Y3ScRh4 (Im-3m)

This crystal was built from YCu (Pm-3m) by replacing 25% of the Y by Sc in an ordered pattern, then replacing Cu by Rh.

PBE: plane-wave DFT, gave the structure
PET-OMat-S: machine-learned potential, relaxed for itself

Computing times, on virtual CPUs of a shared Intel Xeon (Granite Rapids) server
Method | k-points | One run
PBE | 7×7×7 | 31 s on 1 CPU
r2SCAN+SOC | 7×7×7 | 4.8 min on 1 CPU
PET-OMat-S | n/a | under 1 s on 1 CPU
One run is the wall time to compute the 8-atom cell from scratch, at fixed geometry with those k-points, plus any analysis of its bands, orbitals and charges, which differs between methods.

The density of states is a broadened average over interpolated bands, and can be 20% or more from the value at the Fermi level itself.

Formation energy (eV/atom): PBE gives −0.845, PET-OMat-S gives −0.854
Volume per atom (Å³): PBE gives 19.40, PET-OMat-S gives 19.40
Bulk modulus (GPa): PBE gives 115, PET-OMat-S gives 112
Density of states at E_F (states/eV per atom): PBE gives 0.47
Shear modulus (GPa): PBE gives 34, PET-OMat-S gives 47
Highest phonon at Γ (cm⁻¹): PBE gives 199, PET-OMat-S gives 198

It has no band gap in PBE.

At 0 K, PBE finds no imaginary vibration at the zone centre.

data_Y3ScRh4
_symmetry_space_group_name_H-M 'Im-3m'
_symmetry_Int_Tables_number 229
_cell_length_a 6.771
_cell_length_b 6.771
_cell_length_c 6.771
_cell_angle_alpha 90
_cell_angle_beta 90
_cell_angle_gamma 90
loop_
_atom_site_label
_atom_site_fract_x
_atom_site_fract_y
_atom_site_fract_z
Rh1 0.25 0.25 0.25
Sc1 0 0 0
Y1 0 0 0.5